Mn4Se2STe (I-42m)

Mn4Se2STe was modelled from Zn4Se3Te (I-42m; itself made from ZnSe by substitution) by replacing 33.3% of the Se by S in an ordered pattern, then replacing Zn by Mn.

Structure relaxed by r2SCAN in the program VASP. Relaxed separately: PBEsol (VASP) and the machine-learned potential PET-OMat-S.

Computing times, on virtual CPUs of a shared AMD EPYC server
Method | k-points | One run
r2SCAN (VASP) | 9×9×9 | not given
r2SCAN (GPAW) | 9×9×9 | 21 min on 8 CPUs
PBEsol (VASP) | 9×9×9 | not given
PET-OMat-S | n/a | under 1 s on 1 CPU
PBEsol+DMFT (w2dynamics) | 6×6×6 | not given
One run is the wall time to compute the 8-atom cell from scratch, at fixed geometry with those k-points, plus any analysis of its bands, orbitals and charges, which differs between methods. DMFT's k-points and times are for primitive cells, which can have fewer atoms, and one run covers its bands and all the iterations of its loop.

Spin-orbit coupling is left out of the properties listed below, though the crystal holds Te. The formation energy's elemental references include antiferromagnetic fcc Mn and the S8 molecule. The density of states is a broadened average over interpolated bands, and can be 20% or more from the value at the Fermi level itself. Bulk Mn4Se2STe was computed with parallel spins. At its relaxed geometry under PBEsol, the lower of two antiparallel starts ends about 285 meV per magnetic atom lower, so the moment, gap and stability given are not the ground state's.

data_Mn4Se2STe
_symmetry_space_group_name_H-M 'I-42m'
_symmetry_Int_Tables_number 121
_cell_length_a 5.973
_cell_length_b 5.973
_cell_length_c 11.882
_cell_angle_alpha 90
_cell_angle_beta 90
_cell_angle_gamma 90
loop_
_atom_site_label
_atom_site_fract_x
_atom_site_fract_y
_atom_site_fract_z
Mn1 0.2714 0.2714 0.1272
S1 0 0 0.5
Se1 0 0.5 0.25
Te1 0 0 0

Property | r2SCAN | PBEsol | PET-OMat-S
Band gap (eV) | 0.70 | 0.00 | n/a
Formation energy (eV/atom) | −0.834 | −0.133 | −0.329
Spin moment per atom (μB) | 2.50 | 2.41 | n/a
Volume per atom (Å³) | 26.49 | 24.75 | 26.44
Bulk modulus (GPa) | n/a | n/a | 42
Density of states at E_F (states/eV per atom) | n/a | 0.58 | n/a

In r2SCAN the valence edge is mainly Mn d and Se p; the conduction edge is mainly Mn d. Dynamical mean-field theory (PBEsol+DMFT in w2dynamics; U = 6 eV and J = 0.76 eV on Mn d; a static U of 3 eV on S p and 3 eV on Se p and 2 eV on Te p) describes the paramagnet at 600 K. Such results depend on U and J, and a gap is typically 0.6 eV off. The paramagnet is an insulator, whose gap is set by a wide band with few states. It has a gap of about 2.4 eV and unscreened d moments of up to 4.8 μB.

At 0 K, PET-OMat-S finds no imaginary vibration in a supercell of 64 atoms.